Relaxed structures: In8P7Sb

One point defect at a time was put into In8P7Sb: Sb-on-P antisite (site 6 of 7); In vacancy (site 1 of 8); Sb-on-In antisite (site 7 of 8). The perfect cell has 48 atoms. Its lattice was held, and the atoms relaxed.

In8P7Sb (R3m), relaxed in r2SCAN:
{"group": "R3m", "cell": {"a": 4.23, "c": 83.157}, "sites": [["In", "3a", 0, 0, 0.1285], ["In", "3a", 0, 0, 0.2505], ["In", "3a", 0, 0, 0.3725], ["In", "3a", 0, 0, 0.5025], ["In", "3a", 0, 0, 0.6245], ["In", "3a", 0, 0, 0.7463], ["In", "3a", 0, 0, 0.8765], ["In", "3a", 0, 0, 0.9985], ["P", "3a", 0, 0, 0.2197], ["P", "3a", 0, 0, 0.3418], ["P", "3a", 0, 0, 0.4716], ["P", "3a", 0, 0, 0.5937], ["P", "3a", 0, 0, 0.7159], ["P", "3a", 0, 0, 0.8457], ["P", "3a", 0, 0, 0.9678], ["Sb", "3a", 0, 0, 0.0944]]}

In8P7Sb (R3m), relaxed in PBEsol:
{"group": "R3m", "cell": {"a": 4.208, "c": 82.795}, "sites": [["In", "3a", 0, 0, 0.1285], ["In", "3a", 0, 0, 0.2505], ["In", "3a", 0, 0, 0.3725], ["In", "3a", 0, 0, 0.5025], ["In", "3a", 0, 0, 0.6245], ["In", "3a", 0, 0, 0.7463], ["In", "3a", 0, 0, 0.8765], ["In", "3a", 0, 0, 0.9985], ["P", "3a", 0, 0, 0.2197], ["P", "3a", 0, 0, 0.3418], ["P", "3a", 0, 0, 0.4716], ["P", "3a", 0, 0, 0.5937], ["P", "3a", 0, 0, 0.7158], ["P", "3a", 0, 0, 0.8457], ["P", "3a", 0, 0, 0.9677], ["Sb", "3a", 0, 0, 0.0945]]}

In8P7Sb (R3m), relaxed in r2SCAN+D3(BJ)-ATM:
{"group": "R3m", "cell": {"a": 4.214, "c": 82.842}, "sites": [["In", "3a", 0, 0, 0.1285], ["In", "3a", 0, 0, 0.2505], ["In", "3a", 0, 0, 0.3725], ["In", "3a", 0, 0, 0.5025], ["In", "3a", 0, 0, 0.6245], ["In", "3a", 0, 0, 0.7463], ["In", "3a", 0, 0, 0.8765], ["In", "3a", 0, 0, 0.9985], ["P", "3a", 0, 0, 0.2197], ["P", "3a", 0, 0, 0.3418], ["P", "3a", 0, 0, 0.4716], ["P", "3a", 0, 0, 0.5937], ["P", "3a", 0, 0, 0.7158], ["P", "3a", 0, 0, 0.8457], ["P", "3a", 0, 0, 0.9677], ["Sb", "3a", 0, 0, 0.0945]]}

A neutral Sb-on-P antisite (site 6 of 7) in In8P7Sb (R3m), 48-atom cell, relaxed in r2SCAN:
48
Lattice="-6.345 3.6633 0 0 7.3266 0 -2.115 -1.2211 -27.719" pbc="T T T"
In -4.23 2.45 -27.536
In -6.338 6.102 -27.536
In -2.122 6.102 -27.536
P -4.23 2.449 -24.988
P -6.339 6.102 -24.988
P -2.12 6.102 -24.988
In -2.115 1.221 -24.182
In -4.23 4.884 -24.165
In -6.345 8.548 -24.182
P -2.115 1.22 -21.63
P -4.229 4.885 -21.618
P -6.346 8.548 -21.63
In -6.346 3.663 -20.817
In -2.113 3.661 -20.817
In -4.231 7.329 -20.817
P -6.344 3.664 -18.264
P -2.114 3.661 -18.264
P -4.231 7.328 -18.264
In -4.23 2.443 -17.455
In -6.345 6.105 -17.455
In -2.115 6.105 -17.465
P -4.23 2.442 -14.898
P -6.345 6.105 -14.898
P -2.115 6.105 -14.913
In -2.115 1.216 -14.099
In -4.225 4.887 -14.099
In -6.35 8.55 -14.099
P -2.115 1.205 -11.54
P -4.216 4.892 -11.539
P -6.359 8.556 -11.54
In -2.115 3.641 -10.737
In -6.326 3.674 -10.737
In -4.249 7.338 -10.737
Sb -2.115 3.587 -7.918
Sb -6.28 3.701 -7.918
Sb -4.296 7.365 -7.918
In -2.115 6.105 -6.913
In -4.23 2.442 -6.609
In -6.345 6.105 -6.609
Sb -2.115 6.106 -4.159
P -4.23 2.442 -4.075
P -6.345 6.105 -4.075
In -2.115 1.365 -3.174
In -4.354 4.813 -3.174
In -6.221 8.476 -3.174
P -2.115 1.238 -0.633
P -4.245 4.876 -0.633
P -6.33 8.539 -0.633

A neutral Sb-on-P antisite (site 6 of 7) in In8P7Sb (R3m), 48-atom cell, relaxed in PBEsol:
48
Lattice="-6.3121 3.6443 0 0 7.2886 0 -2.104 -1.2148 -27.5983" pbc="T T T"
In -4.208 2.436 -27.411
In -6.307 6.07 -27.411
In -2.11 6.07 -27.412
P -4.208 2.436 -24.875
P -6.306 6.071 -24.875
P -2.109 6.071 -24.875
In -2.104 1.214 -24.074
In -4.208 4.859 -24.057
In -6.312 8.504 -24.074
P -2.104 1.214 -21.533
P -4.207 4.86 -21.521
P -6.313 8.504 -21.533
In -6.312 3.644 -20.726
In -2.102 3.642 -20.726
In -4.209 7.292 -20.726
P -6.311 3.645 -18.185
P -2.103 3.642 -18.185
P -4.21 7.291 -18.185
In -4.208 2.43 -17.38
In -6.312 6.074 -17.38
In -2.105 6.074 -17.394
P -2.104 6.074 -14.855
P -4.208 2.43 -14.835
P -6.312 6.074 -14.835
In -2.104 1.208 -14.043
In -4.202 4.862 -14.042
In -6.318 8.507 -14.043
P -2.104 1.197 -11.495
P -4.192 4.868 -11.494
P -6.327 8.513 -11.495
In -2.104 3.62 -10.695
In -6.291 3.656 -10.695
In -4.229 7.301 -10.695
Sb -2.104 3.557 -7.889
Sb -6.237 3.688 -7.889
Sb -4.284 7.332 -7.889
In -2.105 6.073 -6.907
In -4.209 2.429 -6.563
In -6.313 6.073 -6.563
Sb -2.104 6.074 -4.16
P -4.208 2.43 -4.047
P -6.312 6.074 -4.047
In -2.104 1.353 -3.155
In -4.328 4.79 -3.155
In -6.193 8.434 -3.155
P -2.104 1.23 -0.626
P -4.221 4.852 -0.626
P -6.299 8.496 -0.626

A neutral Sb-on-P antisite (site 6 of 7) in In8P7Sb (R3m), 48-atom cell, relaxed in r2SCAN+D3(BJ)-ATM:
48
Lattice="-6.3214 3.6496 0 0 7.2993 0 -2.1071 -1.2165 -27.6141" pbc="T T T"
In -4.214 2.441 -27.43
In -6.314 6.079 -27.43
In -2.114 6.079 -27.43
P -4.214 2.44 -24.891
P -6.316 6.08 -24.891
P -2.113 6.08 -24.892
In -2.107 1.216 -24.089
In -4.214 4.866 -24.072
In -6.322 8.516 -24.089
P -2.107 1.216 -21.547
P -4.213 4.867 -21.534
P -6.322 8.516 -21.547
In -6.322 3.649 -20.738
In -2.105 3.647 -20.738
In -4.215 7.302 -20.738
P -2.106 3.647 -18.194
P -6.32 3.65 -18.194
P -4.216 7.301 -18.194
In -4.214 2.434 -17.389
In -6.321 6.082 -17.389
In -2.108 6.082 -17.401
P -2.107 6.083 -14.857
P -4.214 2.433 -14.841
P -6.321 6.083 -14.841
In -2.107 1.211 -14.048
In -4.209 4.869 -14.047
In -6.326 8.519 -14.048
P -2.107 1.2 -11.497
P -4.2 4.874 -11.497
P -6.336 8.524 -11.497
In -2.107 3.627 -10.701
In -6.302 3.661 -10.7
In -4.234 7.311 -10.701
Sb -2.107 3.57 -7.893
Sb -6.253 3.689 -7.893
Sb -4.283 7.339 -7.893
In -2.107 6.083 -6.891
In -4.215 2.433 -6.58
In -6.322 6.082 -6.58
P -4.214 2.433 -4.057
P -6.321 6.083 -4.057
Sb -2.107 6.083 -4.146
In -2.107 1.359 -3.16
In -4.338 4.795 -3.16
In -6.198 8.444 -3.16
P -2.107 1.234 -0.629
P -4.229 4.858 -0.629
P -6.306 8.507 -0.629

A neutral In vacancy (site 1 of 8) in In8P7Sb (R3m), 48-atom cell, spin-polarized, relaxed in r2SCAN:
47
Lattice="-6.345 3.6633 0 0 7.3266 0 -2.115 -1.2211 -27.719" pbc="T T T"
In -4.23 2.443 -27.655
In -6.344 6.105 -27.655
P -4.23 2.442 -25.078
P -6.345 6.105 -25.078
P -2.116 6.105 -25.029
In -2.115 1.235 -24.283
In -4.243 4.877 -24.283
In -6.333 8.54 -24.283
P -2.115 1.216 -21.696
P -4.226 4.887 -21.696
P -6.35 8.55 -21.696
In -6.345 3.663 -20.877
In -2.115 3.662 -20.877
In -4.231 7.327 -20.877
P -6.344 3.664 -18.299
P -2.116 3.661 -18.299
P -4.232 7.327 -18.299
In -4.23 2.442 -17.476
In -6.346 6.105 -17.476
In -2.116 6.105 -17.48
P -4.23 2.442 -14.901
P -6.345 6.106 -14.901
P -2.116 6.105 -14.903
In -2.115 1.22 -14.078
In -4.231 4.884 -14.078
In -6.346 8.548 -14.078
P -2.114 1.22 -11.501
P -4.231 4.884 -11.501
P -6.345 8.548 -11.501
In -6.345 3.663 -10.667
In -2.115 3.663 -10.673
In -4.23 7.327 -10.673
Sb -6.344 3.664 -7.828
Sb -2.114 3.664 -7.837
Sb -4.229 7.327 -7.837
In -4.226 2.44 -6.555
In -6.344 6.11 -6.555
In -2.118 6.104 -6.556
P -4.224 2.44 -4.04
P -6.344 6.112 -4.04
P -2.119 6.103 -4.04
In -2.101 1.214 -3.149
In -4.241 4.878 -3.148
In -6.344 8.563 -3.149
P -2.032 1.174 -0.623
P -4.314 4.836 -0.623
P -6.344 8.643 -0.623

A neutral In vacancy (site 1 of 8) in In8P7Sb (R3m), 48-atom cell, spin-polarized, relaxed in PBEsol (doubtful):
47
Lattice="-6.3121 3.6443 0 0 7.2886 0 -2.104 -1.2148 -27.5983" pbc="T T T"
In -4.206 2.43 -27.515
In -6.31 6.075 -27.515
P -2.105 6.073 -25.306
P -4.208 2.43 -24.947
P -6.312 6.074 -24.947
In -2.104 1.131 -24.266
In -4.136 4.901 -24.264
In -6.385 8.545 -24.266
P -2.104 1.199 -21.668
P -4.195 4.866 -21.668
P -6.326 8.511 -21.668
In -6.309 3.646 -20.848
In -2.105 3.639 -20.848
In -4.213 7.291 -20.848
P -6.309 3.646 -18.263
P -2.105 3.639 -18.264
P -4.213 7.291 -18.264
In -4.209 2.429 -17.432
In -6.313 6.073 -17.432
In -2.106 6.073 -17.444
P -4.208 2.429 -14.852
P -6.313 6.074 -14.852
P -2.106 6.073 -14.861
In -2.104 1.212 -14.025
In -4.209 4.859 -14.025
In -6.315 8.504 -14.025
P -2.104 1.213 -11.445
P -4.211 4.858 -11.445
P -6.314 8.505 -11.445
In -6.313 3.644 -10.598
In -2.105 3.643 -10.612
In -4.21 7.288 -10.612
Sb -6.311 3.645 -7.753
Sb -2.103 3.645 -7.771
Sb -4.208 7.289 -7.771
In -4.201 2.425 -6.449
In -6.312 6.082 -6.449
In -2.11 6.07 -6.449
P -4.196 2.425 -3.944
P -6.31 6.087 -3.944
P -2.111 6.07 -3.945
In -2.082 1.204 -3.034
In -4.226 4.849 -3.035
In -6.31 8.527 -3.034
P -1.95 1.128 -0.512
P -4.356 4.774 -0.513
P -6.311 8.68 -0.512

A neutral In vacancy (site 1 of 8) in In8P7Sb (R3m), 48-atom cell, spin-polarized, relaxed in r2SCAN+D3(BJ)-ATM:
47
Lattice="-6.3214 3.6496 0 0 7.2993 0 -2.1071 -1.2165 -27.6141" pbc="T T T"
In -4.215 2.434 -27.543
In -6.321 6.082 -27.543
P -4.215 2.433 -24.977
P -6.322 6.082 -24.977
P -2.108 6.082 -25.005
In -2.108 1.215 -24.205
In -4.214 4.867 -24.205
In -6.323 8.516 -24.205
P -2.107 1.208 -21.624
P -4.207 4.87 -21.624
P -6.329 8.52 -21.624
In -2.107 3.647 -20.807
In -6.319 3.651 -20.807
In -4.217 7.301 -20.807
P -2.107 3.647 -18.237
P -6.319 3.651 -18.236
P -4.217 7.3 -18.237
In -4.215 2.433 -17.415
In -6.322 6.083 -17.415
In -2.108 6.082 -17.421
P -2.108 6.082 -14.851
P -4.214 2.433 -14.846
P -6.322 6.083 -14.846
In -2.107 1.215 -14.027
In -4.215 4.866 -14.027
In -6.322 8.517 -14.027
P -2.106 1.215 -11.457
P -4.215 4.866 -11.457
P -6.322 8.517 -11.457
In -6.321 3.65 -10.622
In -2.107 3.649 -10.632
In -4.215 7.299 -10.632
Sb -2.106 3.65 -7.806
Sb -6.32 3.65 -7.793
Sb -4.214 7.3 -7.806
In -4.208 2.43 -6.52
In -6.321 6.089 -6.52
In -2.112 6.08 -6.521
P -4.205 2.429 -4.012
P -6.32 6.092 -4.012
P -2.114 6.079 -4.013
In -2.09 1.208 -3.121
In -4.229 4.857 -3.121
In -6.32 8.535 -3.121
P -2.006 1.159 -0.601
P -4.316 4.807 -0.601
P -6.321 8.632 -0.601

A neutral Sb-on-In antisite (site 7 of 8) in In8P7Sb (R3m), 48-atom cell, relaxed in r2SCAN:
48
Lattice="-6.345 3.6633 0 0 7.3266 0 -2.115 -1.2211 -27.719" pbc="T T T"
In -4.243 2.456 -27.537
In -6.34 6.087 -27.537
In -2.15 6.085 -27.533
P -4.238 2.447 -24.986
P -6.345 6.096 -24.986
P -2.132 6.095 -24.984
In -2.123 1.217 -24.194
In -4.238 4.88 -24.165
In -6.353 8.543 -24.194
P -2.117 1.219 -21.64
P -4.232 4.883 -21.619
P -6.348 8.547 -21.64
In -6.349 3.661 -20.835
In -2.113 3.659 -20.834
In -4.233 7.33 -20.834
P -6.341 3.666 -18.282
P -2.111 3.662 -18.281
P -4.229 7.331 -18.281
In -4.227 2.445 -17.481
In -6.341 6.107 -17.481
In -2.111 6.108 -17.495
P -4.221 2.448 -14.924
P -6.335 6.11 -14.924
P -2.102 6.113 -14.943
In -2.107 1.222 -14.133
In -4.21 4.896 -14.139
In -6.34 8.555 -14.133
P -2.102 1.221 -11.571
P -4.199 4.902 -11.58
P -6.338 8.559 -11.571
In -6.316 3.68 -10.803
In -2.1 3.666 -10.777
In -4.22 7.338 -10.777
Sb -6.307 3.685 -7.983
Sb -2.099 3.665 -7.943
Sb -4.221 7.34 -7.943
In -4.222 2.456 -6.617
In -6.33 6.105 -6.617
Sb -2.077 6.127 -6.607
P -4.254 2.43 -4.068
P -6.367 6.09 -4.068
P -2.15 6.085 -3.76
In -2.14 1.218 -3.168
In -4.271 4.861 -3.155
In -6.36 8.528 -3.168
P -2.129 1.245 -0.621
P -4.275 4.858 -0.611
P -6.331 8.523 -0.621

A neutral Sb-on-In antisite (site 7 of 8) in In8P7Sb (R3m), 48-atom cell, relaxed in PBEsol:
48
Lattice="-6.3121 3.6443 0 0 7.2886 0 -2.104 -1.2148 -27.5983" pbc="T T T"
In -4.213 2.447 -27.419
In -6.3 6.061 -27.419
In -2.129 6.06 -27.417
P -4.211 2.437 -24.88
P -6.308 6.068 -24.88
P -2.115 6.067 -24.879
In -2.107 1.213 -24.09
In -4.211 4.857 -24.062
In -6.315 8.502 -24.09
P -2.105 1.213 -21.549
P -4.208 4.859 -21.527
P -6.314 8.504 -21.549
In -6.314 3.643 -20.745
In -2.101 3.64 -20.745
In -4.21 7.293 -20.745
P -6.31 3.646 -18.204
P -2.102 3.641 -18.204
P -4.21 7.292 -18.204
In -4.207 2.431 -17.403
In -6.311 6.074 -17.403
In -2.103 6.074 -17.418
P -4.204 2.433 -14.857
P -6.307 6.076 -14.857
P -2.098 6.077 -14.878
In -2.1 1.211 -14.069
In -4.195 4.866 -14.072
In -6.314 8.509 -14.069
P -2.099 1.211 -11.519
P -4.192 4.868 -11.524
P -6.313 8.51 -11.519
In -2.098 3.644 -10.73
In -6.298 3.652 -10.742
In -4.206 7.294 -10.73
Sb -2.097 3.637 -7.913
Sb -6.287 3.659 -7.932
Sb -4.211 7.298 -7.913
In -4.205 2.435 -6.584
In -6.305 6.074 -6.584
Sb -2.087 6.084 -6.552
P -4.219 2.424 -4.045
P -6.322 6.067 -4.045
P -2.121 6.064 -3.772
In -2.115 1.225 -3.155
In -6.309 8.488 -3.155
In -4.238 4.842 -3.149
P -2.11 1.242 -0.622
P -4.241 4.84 -0.617
P -6.292 8.485 -0.622

A neutral Sb-on-In antisite (site 7 of 8) in In8P7Sb (R3m), 48-atom cell, relaxed in r2SCAN+D3(BJ)-ATM (doubtful: this method may have relaxed the cell to another structure than the given one):
48
Lattice="-6.3214 3.6496 0 0 7.2993 0 -2.1071 -1.2165 -27.6141" pbc="T T T"
In -4.4 2.321 -27.471
In -6.512 5.978 -27.471
In -2.343 5.947 -27.435
P -4.331 2.364 -24.921
P -6.44 6.016 -24.921
P -2.243 6.005 -24.895
In -2.22 1.152 -24.113
In -4.338 4.795 -24.095
In -6.434 8.45 -24.113
P -2.139 1.198 -21.565
P -4.248 4.847 -21.553
P -6.354 8.497 -21.565
In -6.348 3.634 -20.76
In -2.131 3.634 -20.755
In -4.24 7.286 -20.755
P -6.259 3.686 -18.218
P -2.052 3.684 -18.206
P -4.157 7.33 -18.206
In -4.153 2.467 -17.403
In -6.262 6.119 -17.403
In -2.032 6.126 -17.412
P -4.084 2.52 -14.854
P -6.181 6.153 -14.854
P -1.93 6.185 -14.867
In -4.028 4.974 -14.101
In -1.978 1.319 -14.032
In -6.168 8.576 -14.032
P -3.92 5.036 -11.559
P -1.896 1.376 -11.473
P -6.077 8.619 -11.473
In -6.034 3.815 -10.891
In -1.879 3.813 -10.611
In -3.959 7.415 -10.611
Sb -6.091 3.782 -8.153
Sb -1.899 3.829 -7.741
Sb -3.954 7.39 -7.741
In -4.128 2.611 -6.59
In -6.124 6.069 -6.59
Sb -1.727 6.302 -6.453
P -4.521 2.284 -4.084
P -6.604 5.892 -4.084
P -2.529 5.839 -3.895
In -0.334 4.694 -3.246
In -2.423 8.313 -3.246
In -4.585 4.652 -3.084
P -0.19 4.744 -0.691
P -2.308 8.412 -0.691
P -4.453 4.728 -0.567
